Relaxed structures: HfGeO4

In HfGeO4, one Hf atom in 4 was replaced by In, Ta or Bi. All runs used one cell of 24 atoms, in which the atoms and the lattice relaxed.

HfGeO4 (started in C2/c), relaxed in PBEsol (VASP) (doubtful: it relaxed to a cell whose proportions differ from the given one's by over 8%):
{"group": "I4_1/a", "origin": 2, "cell": {"a": 4.843, "c": 10.436}, "sites": [["Ge", "4a", 0, 0.25, 0.125], ["Hf", "4b", 0, 0.25, 0.625], ["O", "16f", 0.1748, 0.4807, 0.7919]]}

In substituting for Hf in HfGeO4 (C2/c), 1 in 4, spin-polarized, relaxed in r2SCAN (VASP):
24
Lattice="2.4271 -2.4315 -5.3065 -2.4271 2.4315 -5.3065 4.8574 4.8662 0" pbc="T T T"
Ge 2.434 2.438 -10.61
O 1.158 0.811 -8.895
O 3.756 4.03 -8.805
Hf 4.857 2.434 -7.957
O 1.598 -1.327 -7.114
O 3.257 1.329 -7.114
O 1.622 3.593 -7.022
O 3.237 6.138 -7.022
O 0.879 1.258 -6.161
O 4.028 3.537 -6.173
Hf -2.412 2.44 -5.304
Hf 2.414 2.424 -5.304
Ge 4.852 4.861 -5.304
O 1.257 -0.904 -4.46
O 3.599 0.906 -4.46
O 1.325 4.051 -4.433
O 3.534 5.68 -4.433
O 1.271 1.622 -3.589
O 3.53 3.27 -3.499
In 2.428 0.001 -2.661
Ge 0.001 2.432 -2.659
Ge 4.857 2.434 -2.654
O 1.55 1.175 -0.855
O 3.258 3.762 -0.867

In substituting for Hf in HfGeO4 (C2/c), 1 in 4, spin-polarized, relaxed in PBEsol (VASP) (doubtful: it relaxed to a cell whose proportions differ from the given one's by over 8%):
24
Lattice="2.4252 -2.4295 -5.2838 -2.4252 2.4295 -5.2838 4.8555 4.8641 0" pbc="T T T"
O 1.16 0.815 -8.869
O 3.758 4.024 -8.778
Ge 2.426 0.001 -7.923
Hf 4.854 2.433 -7.92
Ge 2.429 4.863 -7.924
O 1.592 -1.33 -7.072
O 3.261 1.333 -7.072
O 1.61 3.594 -6.98
O 3.248 6.132 -6.98
O 4.021 3.536 -6.158
O 0.894 1.254 -6.147
Hf -2.417 2.433 -5.282
Hf 2.42 2.428 -5.282
Ge 0.01 4.864 -5.286
Ge 4.848 4.862 -5.286
O 1.25 -0.911 -4.43
O 3.603 0.914 -4.43
O 1.326 4.043 -4.403
O 3.532 5.683 -4.403
O 1.268 1.617 -3.585
O 3.525 3.272 -3.494
In 2.426 0.001 -2.651
O 1.534 1.178 -0.863
O 3.262 3.76 -0.874

Ta substituting for Hf in HfGeO4 (C2/c), 1 in 4, spin-polarized, relaxed in r2SCAN (VASP):
24
Lattice="2.4295 -2.4266 -5.1966 -2.4295 2.4266 -5.1966 4.8506 4.8447 0" pbc="T T T"
O 1.135 0.839 -8.693
O 3.734 4.016 -8.64
Hf 4.853 2.42 -7.786
Ge 2.423 4.847 -7.779
O 1.585 -1.293 -6.931
O 3.269 1.289 -6.931
O 1.606 3.528 -6.921
O 3.241 6.165 -6.921
O 0.819 1.325 -6.097
O 4.026 3.538 -6.033
Ge 0.008 0.019 -5.191
Hf 2.429 2.429 -5.197
Ge -0.012 4.829 -5.191
Hf 2.417 7.264 -5.197
O 1.329 -0.814 -4.321
O 3.525 0.81 -4.321
O 1.31 4.011 -4.335
O 3.536 5.683 -4.335
O 1.29 1.583 -3.497
O 3.542 3.251 -3.443
Ta 2.427 -0.002 -2.607
Ge -0.002 2.424 -2.616
O 1.606 1.097 -0.9
O 3.25 3.729 -0.837

Ta substituting for Hf in HfGeO4 (C2/c), 1 in 4, spin-polarized, relaxed in PBEsol (VASP) (doubtful: it relaxed to a cell whose proportions differ from the given one's by over 8%):
24
Lattice="2.4273 -2.4254 -5.1732 -2.4273 2.4254 -5.1732 4.8477 4.8439 0" pbc="T T T"
O 1.124 0.85 -8.654
O 3.73 4.008 -8.613
Hf 4.849 2.42 -7.752
Ge 2.422 4.846 -7.744
O 1.578 -1.291 -6.887
O 3.274 1.288 -6.887
O 1.592 3.521 -6.889
O 3.252 6.17 -6.889
O 0.822 1.333 -6.082
O 4.014 3.537 -6.019
Ge 0.005 0.022 -5.169
Hf 2.43 2.424 -5.173
Hf 7.268 2.416 -5.173
Ge -0.008 4.825 -5.169
O 1.331 -0.816 -4.288
O 3.52 0.813 -4.288
O 1.313 3.998 -4.304
O 3.531 5.693 -4.304
O 1.3 1.572 -3.481
O 3.542 3.258 -3.44
Ta 2.426 -0.002 -2.595
Ge -0.002 2.424 -2.604
O 1.602 1.089 -0.908
O 3.258 3.729 -0.846

Bi substituting for Hf in HfGeO4 (C2/c), 1 in 4, spin-polarized, relaxed in r2SCAN (VASP):
24
Lattice="2.4395 -2.4434 -5.3435 -2.4395 2.4434 -5.3435 4.8884 4.8961 0" pbc="T T T"
O 1.175 0.778 -8.962
O 3.779 4.052 -8.861
Ge 2.442 0.002 -7.983
Hf 4.886 2.45 -8.012
O 1.613 -1.35 -7.177
O 3.271 1.355 -7.177
O 1.644 3.646 -7.053
O 3.249 6.141 -7.053
O 0.914 1.254 -6.169
O 4.054 3.556 -6.213
Ge 0.037 4.899 -5.352
Ge 4.856 4.888 -5.352
Hf 2.458 2.469 -5.342
Hf 2.435 7.318 -5.342
O 1.243 -0.922 -4.513
O 3.641 0.927 -4.513
O 1.345 4.073 -4.479
O 3.549 5.715 -4.479
O 1.269 1.67 -3.618
O 3.554 3.292 -3.518
Bi 2.442 0.002 -2.682
Ge 4.886 2.45 -2.694
O 3.279 3.788 -0.87
O 1.53 1.194 -0.826

Bi substituting for Hf in HfGeO4 (C2/c), 1 in 4, spin-polarized, relaxed in PBEsol (VASP) (doubtful):
24
Lattice="2.4376 -2.4424 -5.3163 -2.4376 2.4424 -5.3163 4.8853 4.895 0" pbc="T T T"
O 1.182 0.783 -8.931
O 3.782 4.048 -8.827
Hf 4.883 2.45 -7.97
Ge 2.44 0.003 -7.936
O 1.609 -1.355 -7.13
O 3.272 1.36 -7.13
O 1.636 3.652 -7.004
O 3.255 6.133 -7.004
O 0.926 1.247 -6.15
O 4.049 3.552 -6.192
Hf 2.459 2.469 -5.315
Ge 0.042 4.895 -5.325
Ge 4.848 4.89 -5.325
Hf 2.432 7.316 -5.315
O 1.234 -0.93 -4.478
O 3.647 0.935 -4.478
O 1.351 4.068 -4.446
O 3.54 5.717 -4.446
O 1.261 1.664 -3.615
O 3.546 3.295 -3.511
Bi 2.44 0.003 -2.67
Ge 4.883 2.45 -2.686
O 3.279 3.791 -0.876
O 1.517 1.201 -0.834
